Relaxed structures: Ca4PbO5

In Ca4PbO5, a fraction x of the Pb atoms was replaced by Sn. Every composition used one cell of 20 atoms with 2 of these sites, and the atoms and the lattice relaxed.

Ca4SnO5 (I4), relaxed in PBEsol (VASP):
{"group": "I4", "cell": {"a": 7.569, "c": 4.949}, "sites": [["Ca", "8c", 0.1022, 0.7002, 0.0021], ["O", "2a", 0, 0, 0.9018], ["O", "8c", 0.106, 0.6885, 0.5169], ["Sn", "2a", 0, 0, 0.4897]]}
